Relaxed structures: Sc2Te3

In Sc2Te3, a fraction x of the Te atoms was replaced by Se. Every composition used one cell of 20 atoms with 12 of these sites, and the atoms and the lattice relaxed.

Sc2Te3 (Fddd), relaxed in PBEsol (Quantum ESPRESSO):
{"group": "Fddd", "origin": 2, "cell": {"a": 8.127, "b": 11.505, "c": 24.291}, "sites": [["Sc", "16g", 0.125, 0.125, 0.3766], ["Sc", "16g", 0.125, 0.125, 0.5432], ["Te", "16e", 0.1164, 0.375, 0.375], ["Te", "32h", 0.1215, 0.3733, 0.2093]]}

Sc8Te11Se (C2), relaxed in PBEsol (Quantum ESPRESSO):
{"group": "C2", "cell": {"a": 11.344, "b": 8.137, "c": 13.365, "beta": 115.05}, "sites": [["Sc", "4c", 0.0801, 0.7471, 0.6593], ["Sc", "4c", 0.0821, 0.4987, 0.1644], ["Sc", "4c", 0.2391, 0.5002, 0.4969], ["Sc", "4c", 0.2488, 0.7478, 0.9974], ["Se", "2b", 0, 0.5176, 0.5], ["Te", "2a", 0, 0.2404, 0], ["Te", "2a", 0, 0.7565, 0], ["Te", "2b", 0, 0.0088, 0.5], ["Te", "4c", 0.1602, 0.2456, 0.3323], ["Te", "4c", 0.1614, 0.0003, 0.8306], ["Te", "4c", 0.1695, 0.496, 0.8305], ["Te", "4c", 0.1706, 0.7526, 0.3319]]}

Sc8Te11Se (C2), relaxed in r2SCAN (VASP):
{"group": "C2", "cell": {"a": 11.584, "b": 8.333, "c": 13.677, "beta": 115.0}, "sites": [["Sc", "4c", 0.08, 0.7472, 0.6596], ["Sc", "4c", 0.0827, 0.4987, 0.1651], ["Sc", "4c", 0.2407, 0.5003, 0.4999], ["Sc", "4c", 0.2497, 0.2477, 0.9997], ["Se", "2b", 0, 0.5245, 0.5], ["Te", "2a", 0, 0.2484, 0], ["Te", "2a", 0, 0.7484, 0], ["Te", "2b", 0, 0.0017, 0.5], ["Te", "4c", 0.1649, 0.2514, 0.3359], ["Te", "4c", 0.1659, 0.9946, 0.834], ["Te", "4c", 0.168, 0.5012, 0.8334], ["Te", "4c", 0.1696, 0.7473, 0.3354]]}

Sc8Te7Se5 (P1), relaxed in PBEsol (Quantum ESPRESSO):
20
Lattice="3.9427 5.6451 0.0042 -3.9442 5.6461 0.0133 3.9299 0.018 11.811" pbc="T T T"
Te 2.103 5.651 0.066
Se 0.075 8.39 1.864
Te 0.033 2.83 1.992
Sc -0.103 5.725 1.999
Te 2.044 5.627 3.865
Se -1.953 5.58 3.978
Sc 1.882 8.535 3.956
Sc -0.041 5.547 5.811
Te 3.8 2.846 5.944
Sc 4.019 5.794 5.896
Se 3.776 8.487 5.917
Te 1.948 5.594 7.886
Sc 1.973 8.48 7.939
Te 6.009 5.729 7.955
Se 4.028 2.957 9.924
Sc 3.935 5.646 9.916
Se 3.904 8.357 9.88
Sc 1.954 2.829 11.721
Te 1.778 5.661 11.818
Sc 2.05 8.493 11.778

Sc8Te7Se5 (P1), relaxed in r2SCAN (VASP):
20
Lattice="4.0305 5.7503 0.0042 -4.0257 5.7469 0.0095 4.0202 0.0161 12.0348" pbc="T T T"
Te -2.139 5.742 0.011
Te 2.097 5.756 0.049
Se 0.11 8.519 1.874
Te 0.011 2.91 2.002
Sc -0.086 5.835 2.04
Te 2.054 5.755 3.972
Sc 1.943 8.696 4.024
Se -1.956 5.658 4.081
Te 3.941 2.897 6.046
Sc -0.037 5.633 5.95
Sc 4.107 5.899 5.976
Se 3.828 8.637 6.031
Te 2.02 5.722 8.007
Te 6.099 5.81 8.068
Sc 2.02 8.63 8.09
Se 4.152 3.035 10.141
Sc 4.023 5.744 10.09
Se 3.969 8.481 10.095
Sc 1.996 2.874 11.931
Sc 2.101 8.647 12.015

Sc8Te3Se9 (C2), relaxed in PBEsol (Quantum ESPRESSO):
{"group": "C2", "cell": {"a": 10.941, "b": 7.74, "c": 12.748, "beta": 114.88}, "sites": [["Sc", "4c", 0.0805, 0.7645, 0.6639], ["Sc", "4c", 0.0865, 0.4964, 0.1662], ["Sc", "4c", 0.2428, 0.5055, 0.5034], ["Sc", "4c", 0.2491, 0.2352, 0.003], ["Se", "2a", 0, 0.2515, 0], ["Se", "2a", 0, 0.735, 0], ["Se", "2b", 0, 0.5169, 0.5], ["Se", "4c", 0.1625, 0.7481, 0.3361], ["Se", "4c", 0.172, 0.9871, 0.8404], ["Se", "4c", 0.1762, 0.2626, 0.3397], ["Te", "2b", 0, 0.0415, 0.5], ["Te", "4c", 0.1708, 0.4782, 0.8206]]}

Sc8Te3Se9 (C2), relaxed in r2SCAN (VASP):
{"group": "C2", "cell": {"a": 11.13, "b": 7.881, "c": 12.968, "beta": 114.87}, "sites": [["Sc", "4c", 0.0803, 0.7639, 0.6644], ["Sc", "4c", 0.0871, 0.496, 0.1663], ["Sc", "4c", 0.2428, 0.5061, 0.504], ["Sc", "4c", 0.2477, 0.2352, 0.001], ["Se", "2a", 0, 0.2553, 0], ["Se", "2a", 0, 0.7296, 0], ["Se", "2b", 0, 0.5224, 0.5], ["Se", "4c", 0.1614, 0.7455, 0.3381], ["Se", "4c", 0.1749, 0.9839, 0.8425], ["Se", "4c", 0.1796, 0.2655, 0.3416], ["Te", "2b", 0, 0.0359, 0.5], ["Te", "4c", 0.1696, 0.4822, 0.8232]]}

Sc2Se3 (Fddd), relaxed in HSE06 (VASP):
{"group": "Fddd", "origin": 2, "cell": {"a": 7.727, "b": 10.876, "c": 23.064}, "sites": [["Sc", "16g", 0.125, 0.125, 0.3738], ["Sc", "16g", 0.125, 0.125, 0.5422], ["Se", "16e", 0.1203, 0.375, 0.875], ["Se", "32h", 0.1194, 0.372, 0.7064]]}
